Relaxed structures: Hf

The crystal structure of Hf was changed from hcp to fcc or bcc. The composition was held, and the atoms and the lattice relaxed within each structure's symmetry.

Hf (Im-3m), unstable to distortion according to a learned potential, relaxed in PBEsol (VASP):
{"group": "Im-3m", "cell": {"a": 3.487}, "sites": [["Hf", "2a", 0, 0, 0]]}
